Computed properties of TiRu4Si3 (Pmmm)

The starting structure is a calculated one from the Alexandria database (agm005979677).

How was it computed?
VASP relaxed the cell in r2SCAN, with PBE PAW potentials (Si, Ti_sv, Ru_pv), a 500 eV cutoff, Gaussian smearing of 0.1 eV. A copy was also relaxed with the machine-learned potential MACE-MPA-0, LAK (VASP) and LDA (GPAW).

Computing times, on virtual CPUs of a shared Intel Xeon server
Method | k-points | One run
r2SCAN (VASP) | 13×9×5 | not given
r2SCAN (GPAW) | 13×9×5 | 3.7 min on 8 CPUs
LDA (GPAW) | 13×9×5 | 2.1 min on 4 CPUs
LAK (VASP) | 13×9×5 | not given
mBEEF (VASP) | 13×9×5 | not given
HSE06 (VASP) | 7×5×3 | not given
HSEsol (VASP) | 7×5×3 | not given
MACE-MPA-0 | n/a | under 1 s on 1 CPU
One run is the wall time to compute the 8-atom cell from scratch, at fixed geometry with those k-points, plus any analysis of its bands, orbitals and charges, which differs between methods.

Where are the atoms?
The crystal is orthorhombic (Pmmm). Its primitive cell in JSON:
{"lattice_angstrom": [[2.9705, 0.0, 0.0], [0.0, 4.1652, 0.0], [0.0, 0.0, 8.3091]], "species": ["Si", "Si", "Si", "Ti", "Ru", "Ru", "Ru", "Ru"], "fractional": [[0.0, 0.0, 0.5], [0.0, 0.5, 0.2492], [0.0, 0.5, 0.7508], [0.0, 0.0, 0.0], [0.5, 0.5, 0.0], [0.5, 0.5, 0.5], [0.5, 0.0, 0.2579], [0.5, 0.0, 0.7421]]}

What does the calculation predict?
Property | r2SCAN | MACE-MPA-0 | LAK | LDA
Formation energy (eV/atom) | −0.749 | −0.733 | −0.722 | n/a
Volume per atom (Å³) | 12.85 | 12.94 | 13.18 | 12.50
Bulk modulus (GPa) | 268 | 288 | n/a | n/a
Shear modulus (GPa) | 117 | 131 | n/a | n/a
Debye temperature from elasticity (K) | 521 | 552 | n/a | n/a

It has no band gap in r2SCAN.

What is known of its stability?
At 0 K, MACE-MPA-0 finds no imaginary vibration in a supercell of 64 atoms.